Relaxed structures: Al6Ge5

In Al6Ge5, one Ge atom in 30 (6-fold site) was replaced by Ga, As or Sb. All runs used one cell of 66 atoms, in which the atoms and the lattice relaxed.

Al6Ge5 (R-3c), relaxed in HSE06:
{"group": "R-3c", "cell": {"a": 11.458, "c": 11.668}, "sites": [["Al", "36f", 0.0761, 0.2388, 0.9089], ["Ge", "12c", 0, 0, 0.1438], ["Ge", "18e", 0, 0.3515, 0.75]]}

Ga substituting for Ge (6-fold site) in Al6Ge5 (R-3c), 1 in 30, relaxed in r2SCAN:
{"group": "C2", "cell": {"a": 19.812, "b": 11.429, "c": 11.721, "beta": 90.06}, "sites": [["Al", "4c", 0.0375, 0.1316, 0.1588], ["Al", "4c", 0.0382, 0.5378, 0.6572], ["Al", "4c", 0.0465, 0.8748, 0.8257], ["Al", "4c", 0.0477, 0.7868, 0.3257], ["Al", "4c", 0.0805, 0.1748, 0.6593], ["Al", "4c", 0.0812, 0.4906, 0.1596], ["Al", "4c", 0.0848, 0.9889, 0.5076], ["Al", "4c", 0.0853, 0.6754, 0.0082], ["Al", "4c", 0.119, 0.2907, 0.3407], ["Al", "4c", 0.1197, 0.3779, 0.8398], ["Al", "4c", 0.1265, 0.6327, 0.5061], ["Al", "4c", 0.1283, 0.0342, 0.007], ["Al", "4c", 0.2043, 0.0347, 0.3257], ["Al", "4c", 0.2053, 0.6327, 0.8263], ["Al", "4c", 0.2131, 0.2902, 0.9928], ["Al", "4c", 0.2132, 0.3772, 0.493], ["Al", "4c", 0.2477, 0.9915, 0.8257], ["Al", "4c", 0.2482, 0.6764, 0.3268], ["Ga", "2b", 0, 0.6859, 0.5], ["Ge", "2a", 0, 0.9824, 0], ["Ge", "4c", 0.0004, 0.3326, 0.8946], ["Ge", "4c", 0.0004, 0.3349, 0.6059], ["Ge", "4c", 0.0084, 0.0066, 0.3329], ["Ge", "4c", 0.0085, 0.6572, 0.8346], ["Ge", "4c", 0.1581, 0.159, 0.8329], ["Ge", "4c", 0.1591, 0.5083, 0.3332], ["Ge", "4c", 0.166, 0.1829, 0.1669], ["Ge", "4c", 0.1665, 0.8336, 0.7721], ["Ge", "4c", 0.1667, 0.8338, 0.2709], ["Ge", "4c", 0.167, 0.8325, 0.5609], ["Ge", "4c", 0.1672, 0.8333, 0.0602], ["Ge", "4c", 0.1675, 0.485, 0.6672], ["Ge", "4c", 0.1738, 0.159, 0.5], ["Ge", "4c", 0.1748, 0.5083, 0.0005]]}

Ga substituting for Ge (6-fold site) in Al6Ge5 (R-3c), 1 in 30, relaxed in PBEsol:
{"group": "C2", "cell": {"a": 19.747, "b": 11.391, "c": 11.692, "beta": 90.09}, "sites": [["Al", "4c", 0.0369, 0.1309, 0.1589], ["Al", "4c", 0.0373, 0.5387, 0.6566], ["Al", "4c", 0.0467, 0.8756, 0.8259], ["Al", "4c", 0.0479, 0.7856, 0.3248], ["Al", "4c", 0.0808, 0.175, 0.6594], ["Al", "4c", 0.0817, 0.4897, 0.1598], ["Al", "4c", 0.0841, 0.9876, 0.5078], ["Al", "4c", 0.0848, 0.6762, 0.0086], ["Al", "4c", 0.1188, 0.2895, 0.3406], ["Al", "4c", 0.1195, 0.3794, 0.8393], ["Al", "4c", 0.127, 0.6321, 0.5055], ["Al", "4c", 0.1288, 0.0348, 0.0068], ["Al", "4c", 0.2038, 0.0352, 0.3262], ["Al", "4c", 0.2049, 0.6325, 0.8266], ["Al", "4c", 0.2128, 0.2893, 0.993], ["Al", "4c", 0.2131, 0.378, 0.4934], ["Al", "4c", 0.2481, 0.9913, 0.8261], ["Al", "4c", 0.2488, 0.6771, 0.327], ["Ga", "2b", 0, 0.6891, 0.5], ["Ge", "2a", 0, 0.9809, 0], ["Ge", "4c", 0.0004, 0.3323, 0.894], ["Ge", "4c", 0.0005, 0.3351, 0.6065], ["Ge", "4c", 0.0091, 0.0067, 0.3328], ["Ge", "4c", 0.0092, 0.6561, 0.8347], ["Ge", "4c", 0.1575, 0.1587, 0.8329], ["Ge", "4c", 0.1588, 0.5087, 0.333], ["Ge", "4c", 0.1659, 0.1839, 0.1669], ["Ge", "4c", 0.1666, 0.8337, 0.7724], ["Ge", "4c", 0.1669, 0.8339, 0.2713], ["Ge", "4c", 0.1672, 0.8321, 0.56], ["Ge", "4c", 0.1673, 0.4846, 0.667], ["Ge", "4c", 0.1675, 0.8335, 0.0593], ["Ge", "4c", 0.174, 0.1583, 0.5002], ["Ge", "4c", 0.1753, 0.509, 0.0004]]}

Ga substituting for Ge (6-fold site) in Al6Ge5 (R-3c), 1 in 30, relaxed in HSE06:
{"group": "C2", "cell": {"a": 19.818, "b": 11.429, "c": 11.716, "beta": 90.06}, "sites": [["Al", "4c", 0.0372, 0.1316, 0.1586], ["Al", "4c", 0.0381, 0.5378, 0.657], ["Al", "4c", 0.0467, 0.8752, 0.8255], ["Al", "4c", 0.0481, 0.7865, 0.3242], ["Al", "4c", 0.0806, 0.1749, 0.659], ["Al", "4c", 0.0812, 0.4903, 0.1595], ["Al", "4c", 0.0846, 0.988, 0.5078], ["Al", "4c", 0.0851, 0.6759, 0.0088], ["Al", "4c", 0.1189, 0.2902, 0.341], ["Al", "4c", 0.1196, 0.3784, 0.84], ["Al", "4c", 0.1269, 0.6322, 0.5064], ["Al", "4c", 0.1285, 0.0343, 0.0071], ["Al", "4c", 0.2041, 0.0349, 0.3256], ["Al", "4c", 0.2051, 0.6328, 0.8263], ["Al", "4c", 0.213, 0.2899, 0.9926], ["Al", "4c", 0.2132, 0.3775, 0.4928], ["Al", "4c", 0.2479, 0.9913, 0.8255], ["Al", "4c", 0.2483, 0.6767, 0.3267], ["Ga", "2b", 0, 0.6892, 0.5], ["Ge", "2a", 0, 0.9808, 0], ["Ge", "4c", 0.0004, 0.3326, 0.8943], ["Ge", "4c", 0.0004, 0.3349, 0.6063], ["Ge", "4c", 0.0092, 0.0072, 0.3329], ["Ge", "4c", 0.0095, 0.6562, 0.8348], ["Ge", "4c", 0.1573, 0.1582, 0.8328], ["Ge", "4c", 0.1583, 0.5091, 0.333], ["Ge", "4c", 0.166, 0.1845, 0.1669], ["Ge", "4c", 0.1665, 0.8337, 0.7723], ["Ge", "4c", 0.167, 0.8339, 0.271], ["Ge", "4c", 0.1671, 0.8322, 0.5603], ["Ge", "4c", 0.1674, 0.8333, 0.0595], ["Ge", "4c", 0.1676, 0.4835, 0.6674], ["Ge", "4c", 0.1745, 0.1581, 0.5002], ["Ge", "4c", 0.1756, 0.5092, 0.0006]]}

As substituting for Ge (6-fold site) in Al6Ge5 (R-3c), 1 in 30, relaxed in r2SCAN:
{"group": "C2", "cell": {"a": 19.855, "b": 11.454, "c": 11.675, "beta": 90.01}, "sites": [["Al", "4c", 0.0382, 0.1322, 0.1596], ["Al", "4c", 0.0397, 0.53, 0.6635], ["Al", "4c", 0.0475, 0.8767, 0.8263], ["Al", "4c", 0.0479, 0.7911, 0.3231], ["Al", "4c", 0.0808, 0.1754, 0.6595], ["Al", "4c", 0.0816, 0.4909, 0.1584], ["Al", "4c", 0.0855, 0.9925, 0.5077], ["Al", "4c", 0.0857, 0.6756, 0.0072], ["Al", "4c", 0.1197, 0.3762, 0.8426], ["Al", "4c", 0.1198, 0.2908, 0.3415], ["Al", "4c", 0.1283, 0.0347, 0.0087], ["Al", "4c", 0.1318, 0.6321, 0.5087], ["Al", "4c", 0.2042, 0.0356, 0.3255], ["Al", "4c", 0.2056, 0.633, 0.8261], ["Al", "4c", 0.2142, 0.2901, 0.9924], ["Al", "4c", 0.2144, 0.3762, 0.4919], ["Al", "4c", 0.2476, 0.9913, 0.826], ["Al", "4c", 0.2483, 0.6752, 0.3247], ["As", "2b", 0, 0.6795, 0.5], ["Ge", "2a", 0, 0.9836, 0], ["Ge", "4c", 0.0001, 0.3332, 0.1057], ["Ge", "4c", 0.0004, 0.3327, 0.3948], ["Ge", "4c", 0.0079, 0.6585, 0.8328], ["Ge", "4c", 0.0085, 0.0075, 0.3338], ["Ge", "4c", 0.1579, 0.1583, 0.8337], ["Ge", "4c", 0.1583, 0.5088, 0.3334], ["Ge", "4c", 0.166, 0.8346, 0.5616], ["Ge", "4c", 0.1664, 0.1845, 0.1669], ["Ge", "4c", 0.1665, 0.8337, 0.0612], ["Ge", "4c", 0.1666, 0.8331, 0.7728], ["Ge", "4c", 0.1675, 0.4828, 0.667], ["Ge", "4c", 0.1675, 0.8338, 0.2725], ["Ge", "4c", 0.1752, 0.1587, 0.5005], ["Ge", "4c", 0.1754, 0.5087, 0.9999]]}

As substituting for Ge (6-fold site) in Al6Ge5 (R-3c), 1 in 30, relaxed in PBEsol:
{"group": "C2", "cell": {"a": 19.783, "b": 11.415, "c": 11.651, "beta": 90.01}, "sites": [["Al", "4c", 0.0376, 0.5349, 0.3405], ["Al", "4c", 0.0394, 0.1362, 0.8362], ["Al", "4c", 0.0474, 0.7889, 0.6738], ["Al", "4c", 0.0476, 0.8771, 0.1753], ["Al", "4c", 0.0814, 0.4902, 0.8404], ["Al", "4c", 0.0821, 0.1764, 0.3415], ["Al", "4c", 0.085, 0.674, 0.9925], ["Al", "4c", 0.0853, 0.9907, 0.4933], ["Al", "4c", 0.1197, 0.2895, 0.6572], ["Al", "4c", 0.1199, 0.3766, 0.1586], ["Al", "4c", 0.1289, 0.6318, 0.4914], ["Al", "4c", 0.1328, 0.0348, 0.9906], ["Al", "4c", 0.2034, 0.6306, 0.1745], ["Al", "4c", 0.2052, 0.0345, 0.6739], ["Al", "4c", 0.2145, 0.3778, 0.5077], ["Al", "4c", 0.2147, 0.289, 0.0083], ["Al", "4c", 0.2482, 0.6763, 0.6743], ["Al", "4c", 0.2489, 0.9906, 0.1754], ["As", "2a", 0, 0.9875, 0], ["Ge", "2b", 0, 0.6843, 0.5], ["Ge", "4c", 0.0001, 0.3334, 0.3938], ["Ge", "4c", 0.0005, 0.3338, 0.1057], ["Ge", "4c", 0.0083, 0.0086, 0.6671], ["Ge", "4c", 0.009, 0.6584, 0.1662], ["Ge", "4c", 0.1573, 0.5091, 0.6662], ["Ge", "4c", 0.1576, 0.1569, 0.1665], ["Ge", "4c", 0.1657, 0.8315, 0.9385], ["Ge", "4c", 0.1663, 0.8333, 0.439], ["Ge", "4c", 0.1663, 0.4809, 0.3333], ["Ge", "4c", 0.1665, 0.8339, 0.7264], ["Ge", "4c", 0.1672, 0.8329, 0.2266], ["Ge", "4c", 0.1678, 0.1857, 0.8326], ["Ge", "4c", 0.176, 0.5082, 0.9995], ["Ge", "4c", 0.1762, 0.1575, 0.5]]}

As substituting for Ge (6-fold site) in Al6Ge5 (R-3c), 1 in 30, relaxed in HSE06:
{"group": "C2", "cell": {"a": 19.846, "b": 11.456, "c": 11.669, "beta": 90.04}, "sites": [["Al", "4c", 0.0381, 0.5343, 0.3406], ["Al", "4c", 0.0393, 0.1367, 0.8365], ["Al", "4c", 0.0474, 0.8761, 0.1765], ["Al", "4c", 0.0475, 0.7894, 0.6737], ["Al", "4c", 0.0811, 0.4907, 0.8408], ["Al", "4c", 0.0818, 0.1762, 0.3422], ["Al", "4c", 0.0853, 0.674, 0.9922], ["Al", "4c", 0.0857, 0.9909, 0.4928], ["Al", "4c", 0.1197, 0.2902, 0.6572], ["Al", "4c", 0.1198, 0.3763, 0.1585], ["Al", "4c", 0.1285, 0.6321, 0.4912], ["Al", "4c", 0.132, 0.0343, 0.991], ["Al", "4c", 0.2038, 0.6311, 0.175], ["Al", "4c", 0.2052, 0.0339, 0.6745], ["Al", "4c", 0.2144, 0.377, 0.5083], ["Al", "4c", 0.2145, 0.2899, 0.0088], ["Al", "4c", 0.2479, 0.6759, 0.6743], ["Al", "4c", 0.2484, 0.9912, 0.1755], ["As", "2a", 0, 0.9861, 0], ["Ge", "2b", 0, 0.6844, 0.5], ["Ge", "4c", 0.0001, 0.3335, 0.394], ["Ge", "4c", 0.0005, 0.334, 0.1056], ["Ge", "4c", 0.0086, 0.0089, 0.667], ["Ge", "4c", 0.0092, 0.6582, 0.1662], ["Ge", "4c", 0.1571, 0.5093, 0.6664], ["Ge", "4c", 0.1573, 0.157, 0.1667], ["Ge", "4c", 0.1659, 0.8318, 0.9386], ["Ge", "4c", 0.1663, 0.833, 0.4388], ["Ge", "4c", 0.1665, 0.4806, 0.3334], ["Ge", "4c", 0.1666, 0.8335, 0.7269], ["Ge", "4c", 0.1673, 0.8331, 0.2267], ["Ge", "4c", 0.1674, 0.1856, 0.8331], ["Ge", "4c", 0.1762, 0.5087, 0.9996], ["Ge", "4c", 0.1763, 0.1573, 0.5002]]}

Sb substituting for Ge (6-fold site) in Al6Ge5 (R-3c), 1 in 30, relaxed in r2SCAN:
{"group": "C2", "cell": {"a": 19.922, "b": 11.469, "c": 11.711, "beta": 90.05}, "sites": [["Al", "4c", 0.0376, 0.5322, 0.3407], ["Al", "4c", 0.0433, 0.1438, 0.827], ["Al", "4c", 0.0493, 0.7883, 0.6723], ["Al", "4c", 0.0494, 0.8709, 0.1876], ["Al", "4c", 0.0812, 0.4917, 0.8396], ["Al", "4c", 0.0812, 0.1738, 0.3402], ["Al", "4c", 0.0852, 0.6756, 0.9923], ["Al", "4c", 0.0854, 0.99, 0.4918], ["Al", "4c", 0.1193, 0.3756, 0.1585], ["Al", "4c", 0.12, 0.2917, 0.6554], ["Al", "4c", 0.1279, 0.6315, 0.4913], ["Al", "4c", 0.1365, 0.0391, 0.9859], ["Al", "4c", 0.2032, 0.6304, 0.1756], ["Al", "4c", 0.2061, 0.0334, 0.6727], ["Al", "4c", 0.214, 0.2911, 0.0085], ["Al", "4c", 0.2142, 0.3761, 0.5067], ["Al", "4c", 0.248, 0.6757, 0.6748], ["Al", "4c", 0.2486, 0.9915, 0.1745], ["Ge", "2b", 0, 0.6814, 0.5], ["Ge", "4c", 0.0001, 0.3354, 0.8948], ["Ge", "4c", 0.0001, 0.3311, 0.3941], ["Ge", "4c", 0.0084, 0.6578, 0.1672], ["Ge", "4c", 0.0089, 0.0073, 0.6656], ["Ge", "4c", 0.1582, 0.5088, 0.6659], ["Ge", "4c", 0.1585, 0.1578, 0.1664], ["Ge", "4c", 0.1658, 0.4819, 0.3333], ["Ge", "4c", 0.1668, 0.8323, 0.44], ["Ge", "4c", 0.1668, 0.833, 0.939], ["Ge", "4c", 0.1674, 0.8337, 0.7281], ["Ge", "4c", 0.169, 0.8326, 0.229], ["Ge", "4c", 0.17, 0.1871, 0.83], ["Ge", "4c", 0.1747, 0.5085, 0.9996], ["Ge", "4c", 0.175, 0.1576, 0.499], ["Sb", "2a", 0, 0.984, 0]]}

Sb substituting for Ge (6-fold site) in Al6Ge5 (R-3c), 1 in 30, relaxed in PBEsol:
{"group": "C2", "cell": {"a": 19.85, "b": 11.427, "c": 11.686, "beta": 90.1}, "sites": [["Al", "4c", 0.037, 0.5329, 0.3408], ["Al", "4c", 0.0432, 0.1419, 0.8283], ["Al", "4c", 0.0492, 0.7871, 0.6727], ["Al", "4c", 0.0501, 0.8725, 0.1875], ["Al", "4c", 0.0815, 0.4906, 0.8394], ["Al", "4c", 0.0816, 0.1743, 0.3396], ["Al", "4c", 0.0845, 0.6759, 0.9926], ["Al", "4c", 0.0849, 0.9897, 0.4919], ["Al", "4c", 0.1192, 0.376, 0.1589], ["Al", "4c", 0.1199, 0.2912, 0.6548], ["Al", "4c", 0.1285, 0.6315, 0.4911], ["Al", "4c", 0.1379, 0.0389, 0.9854], ["Al", "4c", 0.2025, 0.6296, 0.1756], ["Al", "4c", 0.2056, 0.0343, 0.6724], ["Al", "4c", 0.214, 0.2898, 0.0086], ["Al", "4c", 0.2144, 0.3777, 0.5069], ["Al", "4c", 0.2485, 0.6769, 0.6747], ["Al", "4c", 0.2496, 0.9914, 0.1744], ["Ge", "2b", 0, 0.6829, 0.5], ["Ge", "4c", 0.0001, 0.3346, 0.8943], ["Ge", "4c", 0.0003, 0.3313, 0.3936], ["Ge", "4c", 0.009, 0.6574, 0.1672], ["Ge", "4c", 0.0096, 0.0078, 0.6658], ["Ge", "4c", 0.1575, 0.51, 0.6657], ["Ge", "4c", 0.1579, 0.1566, 0.1663], ["Ge", "4c", 0.1658, 0.4806, 0.3334], ["Ge", "4c", 0.1667, 0.8327, 0.4402], ["Ge", "4c", 0.1667, 0.832, 0.9396], ["Ge", "4c", 0.1673, 0.8342, 0.7277], ["Ge", "4c", 0.1699, 0.8328, 0.2282], ["Ge", "4c", 0.1703, 0.1894, 0.8293], ["Ge", "4c", 0.175, 0.5087, 0.9999], ["Ge", "4c", 0.1755, 0.1574, 0.4988], ["Sb", "2a", 0, 0.9826, 0]]}
